Relaxed structures: Zr2TaSiC4

Films of Zr2TaSiC4 with (11-20) faces were cut to different thicknesses. Each has the bulk's composition, and bare surfaces. Indices refer to the conventional cell of the ordered crystal (P3m1). The in-plane lattice was held at the bulk's, and all atoms relaxed.

Zr2TaSiC4 (P3m1), relaxed in r2SCAN+rVV10:
{"group": "P3m1", "cell": {"a": 3.399, "c": 11.375}, "sites": [["C", "1a", 0, 0, 0.2296], ["C", "1b", "1/3", "2/3", 0.501], ["C", "1b", "1/3", "2/3", 0.9904], ["C", "1c", "2/3", "1/3", 0.7736], ["Si", "1b", "1/3", "2/3", 0.8176], ["Ta", "1a", 0, 0, 0.0562], ["Zr", "1b", "1/3", "2/3", 0.3086], ["Zr", "1c", "2/3", "1/3", 0.571]]}

The (11-20) surface of Zr2TaSiC4 (P3m1), 5.1 Å film, relaxed in r2SCAN:
24
Lattice="11.3902 0 0 0 5.8999 0 0 0 16.3803" pbc="T T F"
Zr 7.98 0.96 6.355
Zr 4.819 4.688 6.4
C 5.929 0.556 6.498
C 0.112 1.182 6.512
C 8.639 2.995 6.504
Ta 10.628 2.973 6.797
C 2.826 5.24 6.762
Si 1.891 0.908 6.931
C 8.724 0.105 8.19
Ta 10.75 0.215 8.19
Zr 4.901 1.541 8.19
C 2.621 2.164 8.19
C 5.466 3.644 8.19
Zr 7.681 3.984 8.19
Si 2.18 4.121 8.19
C 0.238 4.217 8.19
Si 1.891 0.908 9.45
Ta 10.628 2.973 9.583
C 2.826 5.24 9.618
C 5.929 0.556 9.883
C 0.112 1.182 9.868
C 8.639 2.995 9.876
Zr 7.98 0.96 10.026
Zr 4.819 4.688 9.98

The (11-20) surface of Zr2TaSiC4 (P3m1), 5.1 Å film, relaxed in PBEsol (doubtful: this method may have relaxed the cell to another structure than the given one):
24
Lattice="11.352 0 0 0 5.8542 0 0 0 16.3803" pbc="T T F"
Zr 8.013 0.938 6.409
Zr 4.754 4.414 6.421
C 0.102 1.356 6.484
C 6.068 0.143 6.644
C 8.505 3.001 6.555
Ta 10.501 3.095 6.827
C 2.929 5.38 6.811
Si 1.876 1.052 6.942
C 8.785 0.08 8.19
Ta 10.771 0.354 8.19
Zr 4.831 1.163 8.19
C 2.617 2.285 8.19
C 5.341 3.321 8.19
Zr 7.462 4.059 8.19
Si 2.196 4.212 8.19
C 0.28 4.31 8.19
Si 1.876 1.052 9.438
Ta 10.501 3.095 9.553
C 2.929 5.38 9.569
C 6.068 0.143 9.736
C 8.505 3.001 9.825
C 0.102 1.356 9.896
Zr 8.013 0.938 9.971
Zr 4.754 4.414 9.959

The (11-20) surface of Zr2TaSiC4 (P3m1), 6.8 Å film, relaxed in r2SCAN:
32
Lattice="11.3902 0 0 0 5.8999 0 0 0 18.0704" pbc="T T F"
Zr 7.972 0.908 6.271
C 5.885 0.688 6.415
C 8.709 2.92 6.408
Zr 4.85 4.793 6.392
C 0.126 1.029 6.644
Ta 10.702 2.858 6.742
Si 1.892 0.936 7.034
C 2.893 5.321 7.009
C 8.634 0.021 8.104
Zr 4.863 1.688 8.093
C 5.588 3.729 8.103
Zr 7.797 3.863 8.1
C 0.178 4.141 8.105
C 2.605 2.193 8.182
Si 2.108 4.113 8.226
Ta 10.669 0.13 8.302
Si 2.108 1.163 9.844
Ta 10.669 3.08 9.768
C 2.605 5.143 9.888
C 5.588 0.779 9.967
Zr 7.797 0.913 9.971
C 0.178 1.191 9.966
C 8.634 2.971 9.967
Zr 4.863 4.638 9.977
Si 1.892 3.886 11.037
C 2.893 2.371 11.061
Ta 10.702 5.808 11.329
C 0.126 3.978 11.427
Zr 4.85 1.843 11.679
C 5.885 3.638 11.656
C 8.709 5.87 11.663
Zr 7.972 3.858 11.8

The (11-20) surface of Zr2TaSiC4 (P3m1), 6.8 Å film, relaxed in PBEsol:
32
Lattice="11.352 0 0 0 5.8542 0 0 0 18.0704" pbc="T T F"
Zr 7.951 0.909 6.314
C 5.876 0.64 6.429
C 8.678 2.924 6.417
Zr 4.844 4.712 6.404
C 0.101 1.037 6.634
Ta 10.658 2.874 6.743
Si 1.873 0.934 7.049
C 2.906 5.293 7.018
C 8.603 0.031 8.131
Zr 4.847 1.622 8.096
C 5.557 3.663 8.111
Zr 7.752 3.847 8.111
C 0.186 4.124 8.116
C 2.602 2.185 8.191
Si 2.122 4.084 8.239
Ta 10.629 0.149 8.305
Si 2.122 1.157 9.831
Ta 10.629 3.076 9.765
C 8.603 2.958 9.94
C 2.602 5.112 9.88
C 5.557 0.735 9.959
Zr 7.752 0.919 9.959
C 0.186 1.197 9.954
Zr 4.847 4.549 9.975
Si 1.873 3.862 11.021
C 2.906 2.366 11.053
Ta 10.658 5.801 11.328
C 0.101 3.964 11.437
C 5.876 3.567 11.641
Zr 4.844 1.785 11.666
C 8.678 5.851 11.653
Zr 7.951 3.837 11.757

The (11-20) surface of Zr2TaSiC4 (P3m1), 8.5 Å film, relaxed in r2SCAN:
40
Lattice="11.3902 0 0 0 5.8999 0 0 0 19.7606" pbc="T T F"
C 5.825 0.728 6.324
Zr 7.925 0.98 6.281
C 8.788 2.94 6.367
Zr 4.832 4.804 6.355
C 0.22 1.036 6.583
Ta 10.753 2.868 6.735
Si 1.948 0.881 7.097
C 2.884 5.233 7.062
Zr 4.918 1.737 8.035
Zr 7.835 3.904 8.033
C 8.661 0.059 8.073
C 5.626 3.775 8.053
Ta 10.695 0.129 8.165
C 0.107 4.083 8.219
C 2.617 2.139 8.31
Si 2.076 4.054 8.309
C 5.623 0.824 9.88
C 0.095 1.036 9.88
Zr 7.801 0.994 9.88
Si 2.068 1.066 9.88
C 8.649 3.002 9.88
Ta 10.657 2.975 9.88
Zr 4.818 4.738 9.88
C 2.55 4.996 9.88
C 2.617 2.139 11.45
C 0.107 4.083 11.542
Si 2.076 4.054 11.452
Ta 10.695 0.129 11.596
C 8.661 0.059 11.687
Zr 4.918 1.737 11.726
C 5.626 3.775 11.708
Zr 7.835 3.904 11.728
Si 1.948 0.881 12.663
C 2.884 5.233 12.699
Ta 10.753 2.868 13.026
C 0.22 1.036 13.177
C 5.825 0.728 13.437
C 8.788 2.94 13.393
Zr 4.832 4.804 13.406
Zr 7.925 0.98 13.48

The (11-20) surface of Zr2TaSiC4 (P3m1), 8.5 Å film, relaxed in PBEsol:
40
Lattice="11.352 0 0 0 5.8542 0 0 0 19.7606" pbc="T T F"
C 5.818 0.684 6.338
Zr 7.902 0.977 6.32
C 8.746 2.94 6.395
Zr 4.828 4.726 6.369
C 0.2 1.045 6.591
Ta 10.705 2.872 6.747
Si 1.932 0.88 7.119
C 2.898 5.202 7.071
Zr 4.901 1.676 8.041
C 8.627 0.075 8.098
C 5.598 3.709 8.064
Zr 7.789 3.891 8.057
Ta 10.653 0.142 8.189
C 0.114 4.063 8.228
C 2.62 2.131 8.32
Si 2.085 4.021 8.315
C 5.597 0.782 9.88
Zr 7.761 1.005 9.88
C 0.112 1.054 9.88
Si 2.08 1.06 9.88
C 8.617 2.993 9.88
Ta 10.62 2.976 9.88
Zr 4.798 4.66 9.88
C 2.549 4.971 9.88
C 2.62 2.131 11.44
Si 2.085 4.021 11.446
C 0.114 4.063 11.532
Ta 10.653 0.142 11.572
C 8.627 0.075 11.663
Zr 4.901 1.676 11.72
C 5.598 3.709 11.697
Zr 7.789 3.891 11.704
Si 1.932 0.88 12.642
C 2.898 5.202 12.689
Ta 10.705 2.872 13.013
C 0.2 1.045 13.169
C 5.818 0.684 13.423
Zr 7.902 0.977 13.441
C 8.746 2.94 13.365
Zr 4.828 4.726 13.391

The (11-20) surface of Zr2TaSiC4 (P3m1), 8.5 Å film, relaxed in r2SCAN+rVV10:
40
Lattice="11.3762 0 0 0 5.8865 0 0 0 19.7606" pbc="T T F"
C 5.827 0.708 6.324
Zr 7.923 0.976 6.279
C 8.772 2.943 6.369
Zr 4.827 4.775 6.353
C 0.219 1.041 6.585
Ta 10.738 2.87 6.737
Si 1.946 0.885 7.096
C 2.887 5.226 7.066
Zr 4.909 1.713 8.034
Zr 7.82 3.901 8.036
C 8.65 0.067 8.078
C 5.616 3.75 8.054
Ta 10.681 0.137 8.17
C 0.108 4.081 8.222
C 2.614 2.138 8.313
Si 2.074 4.048 8.31
C 5.614 0.805 9.88
C 0.097 1.044 9.88
Zr 7.788 0.997 9.88
Si 2.066 1.067 9.88
C 8.637 3.002 9.88
Ta 10.643 2.978 9.88
Zr 4.807 4.709 9.88
C 2.545 4.99 9.88
C 2.614 2.138 11.448
Si 2.074 4.048 11.45
C 0.108 4.081 11.539
Ta 10.681 0.137 11.591
C 8.65 0.067 11.682
Zr 4.909 1.713 11.726
C 5.616 3.75 11.706
Zr 7.82 3.901 11.725
Si 1.946 0.885 12.665
C 2.887 5.226 12.695
Ta 10.738 2.87 13.024
C 0.219 1.041 13.176
C 5.827 0.708 13.437
C 8.772 2.943 13.392
Zr 4.827 4.775 13.408
Zr 7.923 0.976 13.481
